Relaxed structures: CaMgAl

In CaMgAl, every Ca atom was replaced by Sc or Y. Each began in the structure of CaMgAl, and the atoms and the lattice relaxed within its symmetry.

CaMgAl (Imma), relaxed in PBEsol (our DFT code):
{"group": "Imma", "cell": {"a": 5.875, "b": 5.905, "c": 8.245}, "sites": [["Al", "4a", 0, 0, 0], ["Ca", "4e", 0, 0.25, 0.6307], ["Mg", "4c", 0.25, 0.25, 0.25]]}

CaMgAl (Imma), relaxed in optB88-vdW (VASP):
{"group": "Imma", "cell": {"a": 5.887, "b": 5.949, "c": 8.258}, "sites": [["Al", "4a", 0, 0, 0], ["Ca", "4e", 0, 0.25, 0.6304], ["Mg", "4c", 0.25, 0.25, 0.25]]}

CaMgAl (Imma), relaxed in MS2 (VASP):
{"group": "Imma", "cell": {"a": 5.902, "b": 5.976, "c": 8.282}, "sites": [["Al", "4a", 0, 0, 0], ["Ca", "4e", 0, 0.25, 0.6313], ["Mg", "4c", 0.25, 0.25, 0.25]]}

CaMgAl (Imma), relaxed in OFR2 (VASP):
{"group": "Imma", "cell": {"a": 5.858, "b": 5.901, "c": 8.232}, "sites": [["Al", "4a", 0, 0, 0], ["Ca", "4e", 0, 0.25, 0.6297], ["Mg", "4c", 0.25, 0.25, 0.25]]}

CaMgAl (Imma), relaxed in HSE06 (our DFT code):
{"group": "Imma", "cell": {"a": 5.93, "b": 6.018, "c": 8.28}, "sites": [["Al", "4a", 0, 0, 0], ["Ca", "4e", 0, 0.25, 0.6313], ["Mg", "4c", 0.25, 0.25, 0.25]]}

CaMgAl (Imma), relaxed in HISS (our DFT code):
{"group": "Imma", "cell": {"a": 5.937, "b": 6.029, "c": 8.282}, "sites": [["Al", "4a", 0, 0, 0], ["Ca", "4e", 0, 0.25, 0.6314], ["Mg", "4c", 0.25, 0.25, 0.25]]}

CaMgAl (Imma), relaxed in AM05 (SIESTA):
{"group": "Imma", "cell": {"a": 5.894, "b": 5.903, "c": 8.284}, "sites": [["Al", "4a", 0, 0, 0], ["Ca", "4e", 0, 0.25, 0.6303], ["Mg", "4c", 0.25, 0.25, 0.25]]}

ScMgAl (Imma), relaxed in PBEsol (our DFT code):
{"group": "Imma", "cell": {"a": 5.505, "b": 5.58, "c": 7.816}, "sites": [["Al", "4a", 0, 0, 0], ["Mg", "4c", 0.25, 0.25, 0.25], ["Sc", "4e", 0, 0.25, 0.6315]]}

ScMgAl (Imma), relaxed in optB88-vdW (VASP):
{"group": "Imma", "cell": {"a": 5.53, "b": 5.608, "c": 7.833}, "sites": [["Al", "4a", 0, 0, 0], ["Mg", "4c", 0.25, 0.25, 0.25], ["Sc", "4e", 0, 0.25, 0.6314]]}

ScMgAl (Imma), relaxed in MS2 (VASP):
{"group": "Imma", "cell": {"a": 5.534, "b": 5.611, "c": 7.839}, "sites": [["Al", "4a", 0, 0, 0], ["Mg", "4c", 0.25, 0.25, 0.25], ["Sc", "4e", 0, 0.25, 0.6325]]}

ScMgAl (Imma), relaxed in OFR2 (VASP):
{"group": "Imma", "cell": {"a": 5.505, "b": 5.57, "c": 7.814}, "sites": [["Al", "4a", 0, 0, 0], ["Mg", "4c", 0.25, 0.25, 0.25], ["Sc", "4e", 0, 0.25, 0.6302]]}

ScMgAl (Imma), relaxed in HSE06 (our DFT code):
{"group": "Imma", "cell": {"a": 5.503, "b": 5.623, "c": 7.905}, "sites": [["Al", "4a", 0, 0, 0], ["Mg", "4d", 0.25, 0.25, 0.75], ["Sc", "4e", 0, 0.25, 0.3721]]}

ScMgAl (Imma), relaxed in HISS (our DFT code):
{"group": "Imma", "cell": {"a": 5.493, "b": 5.62, "c": 7.905}, "sites": [["Al", "4a", 0, 0, 0], ["Mg", "4d", 0.25, 0.25, 0.75], ["Sc", "4e", 0, 0.25, 0.3728]]}

ScMgAl (Imma), relaxed in AM05 (SIESTA):
{"group": "Imma", "cell": {"a": 5.537, "b": 5.584, "c": 7.85}, "sites": [["Al", "4a", 0, 0, 0], ["Mg", "4c", 0.25, 0.25, 0.25], ["Sc", "4e", 0, 0.25, 0.6308]]}

YMgAl (Imma), relaxed in r2SCAN (our DFT code):
{"group": "Imma", "cell": {"a": 5.698, "b": 5.861, "c": 8.155}, "sites": [["Al", "4a", 0, 0, 0], ["Mg", "4c", 0.25, 0.25, 0.25], ["Y", "4e", 0, 0.25, 0.6308]]}

YMgAl (Imma), relaxed in PBEsol (our DFT code):
{"group": "Imma", "cell": {"a": 5.668, "b": 5.806, "c": 8.091}, "sites": [["Al", "4a", 0, 0, 0], ["Mg", "4c", 0.25, 0.25, 0.25], ["Y", "4e", 0, 0.25, 0.6313]]}

YMgAl (Imma), relaxed in optB88-vdW (VASP):
{"group": "Imma", "cell": {"a": 5.693, "b": 5.846, "c": 8.119}, "sites": [["Al", "4a", 0, 0, 0], ["Mg", "4c", 0.25, 0.25, 0.25], ["Y", "4e", 0, 0.25, 0.6309]]}

YMgAl (Imma), relaxed in MS2 (VASP):
{"group": "Imma", "cell": {"a": 5.689, "b": 5.855, "c": 8.124}, "sites": [["Al", "4a", 0, 0, 0], ["Mg", "4c", 0.25, 0.25, 0.25], ["Y", "4e", 0, 0.25, 0.6309]]}

YMgAl (Imma), relaxed in OFR2 (VASP):
{"group": "Imma", "cell": {"a": 5.666, "b": 5.804, "c": 8.09}, "sites": [["Al", "4a", 0, 0, 0], ["Mg", "4c", 0.25, 0.25, 0.25], ["Y", "4e", 0, 0.25, 0.6304]]}

YMgAl (Imma), relaxed in HSE06 (our DFT code):
{"group": "Imma", "cell": {"a": 5.683, "b": 5.873, "c": 8.192}, "sites": [["Al", "4a", 0, 0, 0], ["Mg", "4d", 0.25, 0.25, 0.75], ["Y", "4e", 0, 0.25, 0.3707]]}

YMgAl (Imma), relaxed in HISS (our DFT code):
{"group": "Imma", "cell": {"a": 5.675, "b": 5.88, "c": 8.197}, "sites": [["Al", "4a", 0, 0, 0], ["Mg", "4d", 0.25, 0.25, 0.75], ["Y", "4e", 0, 0.25, 0.3711]]}

YMgAl (Imma), relaxed in AM05 (SIESTA):
{"group": "Imma", "cell": {"a": 5.697, "b": 5.801, "c": 8.124}, "sites": [["Al", "4a", 0, 0, 0], ["Mg", "4c", 0.25, 0.25, 0.25], ["Y", "4e", 0, 0.25, 0.6303]]}

YMgAl (Imma), held on the lattice of CaMgAl, relaxed in r2SCAN (our DFT code):
{"group": "Imma", "cell": {"a": 5.907, "b": 5.953, "c": 8.293}, "sites": [["Al", "4a", 0, 0, 0], ["Mg", "4c", 0.25, 0.25, 0.25], ["Y", "4e", 0, 0.25, 0.6314]]}

YMgAl (Imma), held on the lattice of CaMgAl, relaxed in PBEsol (our DFT code):
{"group": "Imma", "cell": {"a": 5.875, "b": 5.905, "c": 8.245}, "sites": [["Al", "4a", 0, 0, 0], ["Mg", "4c", 0.25, 0.25, 0.25], ["Y", "4e", 0, 0.25, 0.632]]}

YMgAl (Imma), held on the lattice of CaMgAl, relaxed in optB88-vdW (VASP):
{"group": "Imma", "cell": {"a": 5.887, "b": 5.949, "c": 8.258}, "sites": [["Al", "4a", 0, 0, 0], ["Mg", "4c", 0.25, 0.25, 0.25], ["Y", "4e", 0, 0.25, 0.6316]]}

YMgAl (Imma), held on the lattice of CaMgAl, relaxed in MS2 (VASP):
{"group": "Imma", "cell": {"a": 5.902, "b": 5.976, "c": 8.281}, "sites": [["Al", "4a", 0, 0, 0], ["Mg", "4c", 0.25, 0.25, 0.25], ["Y", "4e", 0, 0.25, 0.6318]]}

YMgAl (Imma), held on the lattice of CaMgAl, relaxed in OFR2 (VASP):
{"group": "Imma", "cell": {"a": 5.858, "b": 5.9, "c": 8.232}, "sites": [["Al", "4a", 0, 0, 0], ["Mg", "4c", 0.25, 0.25, 0.25], ["Y", "4e", 0, 0.25, 0.6309]]}

YMgAl (Imma), held on the lattice of CaMgAl, relaxed in HSE06 (our DFT code):
{"group": "Imma", "cell": {"a": 5.932, "b": 6.018, "c": 8.279}, "sites": [["Al", "4a", 0, 0, 0], ["Mg", "4c", 0.25, 0.25, 0.25], ["Y", "4e", 0, 0.25, 0.6312]]}

YMgAl (Imma), held on the lattice of CaMgAl, relaxed in HISS (our DFT code):
{"group": "Imma", "cell": {"a": 5.939, "b": 6.028, "c": 8.281}, "sites": [["Al", "4a", 0, 0, 0], ["Mg", "4c", 0.25, 0.25, 0.25], ["Y", "4e", 0, 0.25, 0.6309]]}

YMgAl (Imma), held on the lattice of CaMgAl, relaxed in AM05 (SIESTA):
{"group": "Imma", "cell": {"a": 5.894, "b": 5.903, "c": 8.284}, "sites": [["Al", "4a", 0, 0, 0], ["Mg", "4c", 0.25, 0.25, 0.25], ["Y", "4e", 0, 0.25, 0.6309]]}
